Orthorhombic Nb2Ni5Pd5 from first principles

Nb2Ni5Pd5 was modelled from NbNi5 (Cmmm) by making a 2 + 2 superlattice of Ni and Pd (100) planes.

Method
r2SCAN: meta-GGA DFT (VASP), gave the structure
MACE-MPA-0: machine-learned potential, relaxed for itself

Computing times, on virtual CPUs of a shared Intel Xeon server
Method | k-points | One run
r2SCAN (VASP) | 9×5×3 | 6.4 min on 16 CPUs
MS1 (VASP) | 9×5×3 | 7.9 min on 16 CPUs
MACE-MPA-0 | n/a | under 1 s on 1 CPU
One run is the wall time to compute the 24-atom cell from scratch, at fixed geometry with those k-points, plus any analysis of its bands, orbitals and charges, which differs between methods.

The properties listed below are for a state with no moment on Ni. The density of states is a broadened average over interpolated bands, and can be 20% or more from the value at the Fermi level itself.

Structure
The crystal is orthorhombic (Pmma). Its primitive cell in extended XYZ format, in Å:
24
Lattice="0 3.8373 0 0 0 7.4226 11.3366 0 0" pbc="T T T"
Pd 5.668 1.919 7.386
Pd 0 1.919 1.893
Pd 7.537 0 7.332
Pd 1.869 0 1.946
Pd 3.8 0 7.332
Pd 9.468 0 1.946
Pd 9.455 1.919 7.266
Pd 3.786 1.919 2.013
Pd 1.882 1.919 7.266
Pd 7.55 1.919 2.013
Ni 5.668 1.919 3.786
Ni 0 1.919 5.493
Ni 7.506 0 3.816
Ni 1.837 0 5.462
Ni 3.831 0 3.816
Ni 9.499 0 5.462
Ni 9.438 1.919 3.847
Ni 3.77 1.919 5.431
Ni 1.899 1.919 3.847
Ni 7.567 1.919 5.431
Nb 0 0 7.284
Nb 5.668 0 1.995
Nb 0 0 3.822
Nb 5.668 0 5.456

Properties
Formation energy (eV/atom): r2SCAN gives −0.221, MACE-MPA-0 gives −0.239
Volume per atom (Å³): r2SCAN gives 13.45, MACE-MPA-0 gives 13.91
Bulk modulus (GPa): MACE-MPA-0 gives 190
Density of states within 0.4 eV of E_F (states/eV per atom): r2SCAN gives 0.78

It has no band gap in r2SCAN, and the states at the Fermi level are mainly Ni d and Pd d.

Stability
At 0 K, MACE-MPA-0 finds no imaginary vibration in a supercell of 48 atoms.